Relaxed structures: BaCoNiP2

In BaCoNiP2, every Ni atom was replaced by Cu or Pt. Each began in the structure of BaCoNiP2, and the atoms and the lattice relaxed within its symmetry.

BaCoNiP2 (I-4m2), spin-polarized, relaxed in PBEsol (our DFT code):
{"group": "I-4m2", "cell": {"a": 3.786, "c": 12.135}, "sites": [["Ba", "2a", 0, 0, 0], ["Co", "2d", 0, 0.5, 0.75], ["Ni", "2c", 0, 0.5, 0.25], ["P", "4e", 0, 0, 0.3434]]}

BaCoNiP2 (I-4m2), spin-polarized, relaxed in LDA (VASP):
{"group": "I-4m2", "cell": {"a": 3.759, "c": 12.039}, "sites": [["Ba", "2a", 0, 0, 0], ["Co", "2d", 0, 0.5, 0.75], ["Ni", "2c", 0, 0.5, 0.25], ["P", "4e", 0, 0, 0.3433]]}

BaCoNiP2 (I-4m2), spin-polarized, relaxed in r2SCAN+rVV10 (our DFT code):
{"group": "I-4m2", "cell": {"a": 3.802, "c": 12.34}, "sites": [["Ba", "2a", 0, 0, 0], ["Co", "2d", 0, 0.5, 0.75], ["Ni", "2c", 0, 0.5, 0.25], ["P", "4e", 0, 0, 0.3435]]}

BaCoNiP2 (I-4m2), spin-polarized, relaxed in HSE06 (our DFT code):
{"group": "I-4m2", "cell": {"a": 3.883, "c": 12.004}, "sites": [["Ba", "2a", 0, 0, 0], ["Co", "2d", 0, 0.5, 0.75], ["Ni", "2c", 0, 0.5, 0.25], ["P", "4e", 0, 0, 0.3415]]}

BaCoNiP2 (I-4m2), spin-polarized, relaxed in vdW-DF2 (SIESTA):
{"group": "I-4m2", "cell": {"a": 4.016, "c": 12.372}, "sites": [["Ba", "2a", 0, 0, 0], ["Co", "2d", 0, 0.5, 0.75], ["Ni", "2c", 0, 0.5, 0.25], ["P", "4e", 0, 0, 0.3418]]}

BaCoCuP2 (I-4m2), relaxed in PBEsol (our DFT code):
{"group": "I-4m2", "cell": {"a": 3.856, "c": 12.038}, "sites": [["Ba", "2a", 0, 0, 0], ["Co", "2d", 0, 0.5, 0.75], ["Cu", "2c", 0, 0.5, 0.25], ["P", "4e", 0, 0, 0.3461]]}

BaCoCuP2 (I-4m2), relaxed in r2SCAN+rVV10 (our DFT code):
{"group": "I-4m2", "cell": {"a": 3.887, "c": 12.167}, "sites": [["Ba", "2a", 0, 0, 0], ["Co", "2d", 0, 0.5, 0.75], ["Cu", "2c", 0, 0.5, 0.25], ["P", "4e", 0, 0, 0.3439]]}

BaCoCuP2 (I-4m2), relaxed in HSE06 (our DFT code):
{"group": "I-4m2", "cell": {"a": 3.971, "c": 11.885}, "sites": [["Ba", "2a", 0, 0, 0], ["Co", "2d", 0, 0.5, 0.75], ["Cu", "2c", 0, 0.5, 0.25], ["P", "4e", 0, 0, 0.3405]]}

BaCoCuP2 (I-4m2), relaxed in vdW-DF2 (SIESTA):
{"group": "I-4m2", "cell": {"a": 4.098, "c": 12.284}, "sites": [["Ba", "2a", 0, 0, 0], ["Co", "2d", 0, 0.5, 0.75], ["Cu", "2c", 0, 0.5, 0.25], ["P", "4e", 0, 0, 0.3451]]}

BaCoPtP2 (I-4m2), spin-polarized, relaxed in PBEsol (our DFT code):
{"group": "I-4m2", "cell": {"a": 3.883, "c": 12.421}, "sites": [["Ba", "2a", 0, 0, 0], ["Co", "2d", 0, 0.5, 0.75], ["P", "4e", 0, 0, 0.3521], ["Pt", "2c", 0, 0.5, 0.25]]}

BaCoPtP2 (I-4m2), spin-polarized, relaxed in LDA (VASP):
{"group": "I-4m2", "cell": {"a": 3.84, "c": 12.421}, "sites": [["Ba", "2a", 0, 0, 0], ["Co", "2d", 0, 0.5, 0.75], ["P", "4e", 0, 0, 0.3531], ["Pt", "2c", 0, 0.5, 0.25]]}

BaCoPtP2 (I-4m2), spin-polarized, relaxed in r2SCAN+rVV10 (our DFT code):
{"group": "I-4m2", "cell": {"a": 3.963, "c": 12.327}, "sites": [["Ba", "2a", 0, 0, 0], ["Co", "2d", 0, 0.5, 0.75], ["P", "4e", 0, 0, 0.3495], ["Pt", "2c", 0, 0.5, 0.25]]}

BaCoPtP2 (I-4m2), spin-polarized, relaxed in HSE06 (our DFT code):
{"group": "I-4m2", "cell": {"a": 4.088, "c": 11.994}, "sites": [["Ba", "2a", 0, 0, 0], ["Co", "2d", 0, 0.5, 0.75], ["P", "4e", 0, 0, 0.3481], ["Pt", "2c", 0, 0.5, 0.25]]}

BaCoPtP2 (I-4m2), spin-polarized, relaxed in vdW-DF2 (SIESTA):
{"group": "I-4m2", "cell": {"a": 4.168, "c": 12.511}, "sites": [["Ba", "2a", 0, 0, 0], ["Co", "2d", 0, 0.5, 0.75], ["P", "4e", 0, 0, 0.3507], ["Pt", "2c", 0, 0.5, 0.25]]}

BaCoPtP2 (I-4m2), held on the lattice of BaCoNiP2, spin-polarized, relaxed in r2SCAN (our DFT code):
{"group": "I-4m2", "cell": {"a": 3.82, "c": 12.399}, "sites": [["Ba", "2a", 0, 0, 0], ["Co", "2d", 0, 0.5, 0.75], ["P", "4e", 0, 0, 0.3532], ["Pt", "2c", 0, 0.5, 0.25]]}

BaCoPtP2 (I-4m2), held on the lattice of BaCoNiP2, spin-polarized, relaxed in PBEsol (our DFT code):
{"group": "I-4m2", "cell": {"a": 3.786, "c": 12.134}, "sites": [["Ba", "2a", 0, 0, 0], ["Co", "2d", 0, 0.5, 0.75], ["P", "4e", 0, 0, 0.3568], ["Pt", "2c", 0, 0.5, 0.25]]}

BaCoPtP2 (I-4m2), held on the lattice of BaCoNiP2, spin-polarized, relaxed in r2SCAN+rVV10 (our DFT code):
{"group": "I-4m2", "cell": {"a": 3.802, "c": 12.34}, "sites": [["Ba", "2a", 0, 0, 0], ["Co", "2d", 0, 0.5, 0.75], ["P", "4e", 0, 0, 0.3541], ["Pt", "2c", 0, 0.5, 0.25]]}

BaCoPtP2 (I-4m2), held on the lattice of BaCoNiP2, spin-polarized, relaxed in HSE06 (our DFT code) (doubtful):
{"group": "I-4m2", "cell": {"a": 3.881, "c": 12.012}, "sites": [["Ba", "2a", 0, 0, 0], ["Co", "2d", 0, 0.5, 0.75], ["P", "4e", 0, 0, 0.355], ["Pt", "2c", 0, 0.5, 0.25]]}

BaCoPtP2 (I-4m2), held on the lattice of BaCoNiP2, spin-polarized, relaxed in vdW-DF2 (SIESTA):
{"group": "I-4m2", "cell": {"a": 4.017, "c": 12.366}, "sites": [["Ba", "2a", 0, 0, 0], ["Co", "2d", 0, 0.5, 0.75], ["P", "4e", 0, 0, 0.3552], ["Pt", "2c", 0, 0.5, 0.25]]}
